Crystal record: MgPb2ZnTe4 (R3m)

This crystal was built from MgHg2ZnTe4 (R3m; itself made from HgTe by substitution) by replacing Hg by Pb.

Method
The geometry is from r2SCAN (our DFT code, 500 eV cutoff) under symmetry constraints. Values from the hybrid HSE06 (our DFT code) and PBEsol (our DFT code) follow a separate relaxation.

Computing times, on virtual CPUs of a shared AMD EPYC server
Method | k-points | One run
r2SCAN (our DFT code) | 7×7×7 | 2.7 min on 1 CPU
PBEsol (our DFT code) | 7×7×7 | 99 s on 1 CPU
r2SCAN+rVV10+SOC (our DFT code) | 7×7×7 | 88 s on 4 CPUs
TASK (VASP) | 7×7×7 | not given
PBE0 (VASP) | 4×4×4 | not given
HSE06 (our DFT code) | 4×4×4 | 66 s on 4 CPUs
One run is the wall time to compute the 8-atom cell from scratch, at fixed geometry with those k-points, plus any analysis of its bands, orbitals and charges, which differs between methods. Semilocal runs correct the energies, forces and stresses of HSE06 (our DFT code) for a coarse k-mesh, and a single run's time leaves them out.

A machine-learned potential finds that this structure, once disturbed, distorts and gains at least 66 meV per atom. Spin-orbit coupling is left out of the properties listed below, though the crystal holds Pb and Te. The HSE06 k-mesh is coarse, which can put its gap about 0.05 eV off.

Structure
The crystal is trigonal (R3m). Its primitive cell in extended XYZ format, in Å:
8
Lattice="2.2458 3.8899 0 -2.2458 3.8899 0 0 -2.5932 17.3775" pbc="T T T"
Mg 0 5.186 3.903
Zn 0 0 0.307
Te 0 5.186 14.943
Te 0 0 9.906
Te 0 2.593 4.812
Te 0 5.186 1.008
Pb 0 0 13.329
Pb 0 2.593 8.269

Properties
Property | r2SCAN | HSE06 | PBEsol
Band gap (eV) | 0.86 | 1.12 | 0.57
Formation energy (eV/atom) | −0.523 | −0.521 | −0.338
Volume per atom (Å³) | 37.95 | 38.20 | 36.80
Harmonic-mean electron mass (m_e) | 0.511 | 0.495 | 0.449
Harmonic-mean hole mass (m_e) | 0.60 | 0.58 | 0.53
Highest TO phonon at Γ (cm⁻¹) | 259 | n/a | 255

In r2SCAN the gap is indirect; the valence edge is mainly Te p. PBE0 typically makes a semiconductor's gap 0.5 eV too wide. The hybrid PBE0 in the program VASP disagrees on the band gap, giving 1.74 eV. TASK in the program VASP disagrees on the band gap, giving 1.57 eV.

Stability
At 0 K, r2SCAN finds a vibration that is very soft or unstable.